Tetragonal Rh5MgAl4 from first principles

Rh5MgAl4 was derived from Ir5InAl4 (P4/mmm) by replacing Ir by Rh, then replacing In by Mg.

How was it computed?
Our DFT code relaxed the cell in r2SCAN, with our DFT code's soft PAW datasets, plane waves to 500 eV, Gaussian smearing of 0.1 eV. A copy was also relaxed with PBEsol (our DFT code) and the machine-learned potential PET-OMat-S.

Computing times, on virtual CPUs of a shared AMD EPYC server
Method | k-points | One run
r2SCAN (our DFT code) | 11×11×2 | 46 s on 1 CPU
r2SCAN (VASP) | 11×11×2 | not given
PBEsol (our DFT code) | 11×11×2 | 19 s on 1 CPU
r2SCAN+SOC (our DFT code) | 11×11×2 | 77 s on 1 CPU
HSE12s (our DFT code) | 10×10×2 | 53 s on 4 CPUs
HSE06 (our DFT code) | 10×10×2 | 53 s on 4 CPUs
PET-OMat-S | n/a | under 1 s on 1 CPU
One run is the wall time to compute the 10-atom cell from scratch, at fixed geometry with those k-points, plus any analysis of its bands, orbitals and charges, which differs between methods.

The density of states is a broadened average over interpolated bands, and can be 20% or more from the value at the Fermi level itself.

Where are the atoms?
data_Rh5MgAl4
_symmetry_space_group_name_H-M 'P4/mmm'
_symmetry_Int_Tables_number 123
_cell_length_a 2.99
_cell_length_b 2.99
_cell_length_c 15.074
_cell_angle_alpha 90
_cell_angle_beta 90
_cell_angle_gamma 90
loop_
_atom_site_label
_atom_site_fract_x
_atom_site_fract_y
_atom_site_fract_z
Al1 0.5 0.5 0.0994
Al2 0.5 0.5 0.299
Mg1 0.5 0.5 0.5
Rh1 0 0 0
Rh2 0 0 0.1959
Rh3 0 0 0.3901

What does the calculation predict?
Property | r2SCAN | PBEsol | PET-OMat-S
Formation energy (eV/atom) | −1.078 | −0.999 | −1.000
Volume per atom (Å³) | 13.48 | 13.40 | 13.81
Bulk modulus (GPa) | n/a | 187 | 168
Density of states at E_F (states/eV per atom) | 0.17 | 0.18 | n/a
Shear modulus (GPa) | n/a | 111 | 97
Debye temperature from elasticity (K) | n/a | 518 | 488
Highest phonon at Γ (cm⁻¹) | n/a | 408 | 386

It has no band gap in r2SCAN, and the states at the Fermi level are mainly Rh d. It has none in HSE12s or HSE06 either.

What is known of its stability?
At 0 K, PBEsol finds no imaginary vibration at the zone centre.